Monoclinic Pb6Cd4Se4TeS5 from first principles

Pb6Cd4Se4TeS5 was built from Pb3Sn2Se2Te3 (R3m; itself made from PbTe by substitution) by replacing 83.3% of the Te by S in an ordered pattern, then replacing Sn by Cd.

VASP relaxed the cell in r2SCAN, with PBE PAW potentials (S, Se, Cd, Te, Pb_d), a 500 eV cutoff, Gaussian smearing of 0.02 eV. That geometry also served for the hybrid HSE06 (VASP).

Computing times, on virtual CPUs of a shared Intel Xeon server
Method | k-points | One run
r2SCAN (VASP) | 5×3×1 | not given
r2SCAN (GPAW) | 5×3×1 | 21 min on 8 CPUs
TASK (VASP) | 5×3×1 | not given
HSE06 (VASP) | 3×2×1 | not given
One run is the wall time to compute the 20-atom cell from scratch, at fixed geometry with those k-points, plus any analysis of its bands, orbitals and charges, which differs between methods.

A machine-learned potential finds that this structure, once disturbed, distorts and gains at least 6 meV per atom. Spin-orbit coupling is left out of the properties listed below, though the crystal holds Pb and Te. The formation energy's elemental references include the S8 molecule.

The crystal is monoclinic (Pm). Its primitive cell in POSCAR format:
Pb6Cd4Se4TeS5
1.0
-2.0876 -3.6158 0
-6.299 3.6367 0.0109
2.1231 -1.2258 -17.0891
Se Cd S Te Pb
4 4 5 1 6
Direct
0.5 0.9026 0.2168
0 0.4097 0.2164
0.5 0.0977 0.7935
0 0.5925 0.7953
0 0.0875 0.3044
0.5 0.6191 0.3103
0.5 0.9863 0.497
0 0.5321 0.4964
0 0 0.0046
0.5 0.4991 0.0052
0 0.8025 0.401
0 0.1811 0.5861
0.5 0.6981 0.5801
0.5 0.3002 0.4046
0 0.6984 0.1052
0.5 0.2069 0.1077
0 0.8985 0.6862
0.5 0.3872 0.6831
0 0.3008 0.9032
0.5 0.7996 0.903

Band gap (eV): r2SCAN gives 0.55, HSE06 gives 0.81
Formation energy (eV/atom): r2SCAN gives −0.635
Volume per atom (Å³): r2SCAN gives 25.94
Harmonic-mean electron mass (m_e): r2SCAN gives 0.186

In r2SCAN the gap is indirect; the valence edge is mainly S p, Se p and Pb s. PBEsol in the program VASP disagrees on the band gap, giving 0.21 eV. Local-orbital PBEsol in the program GPAW disagrees on the band gap, giving 0.28 eV. mBJ in the program VASP has no result, as it failed a test of convergence.

At 0 K, the machine-learned potential PET-MAD-S 1.6 finds a vibration that is very soft or unstable.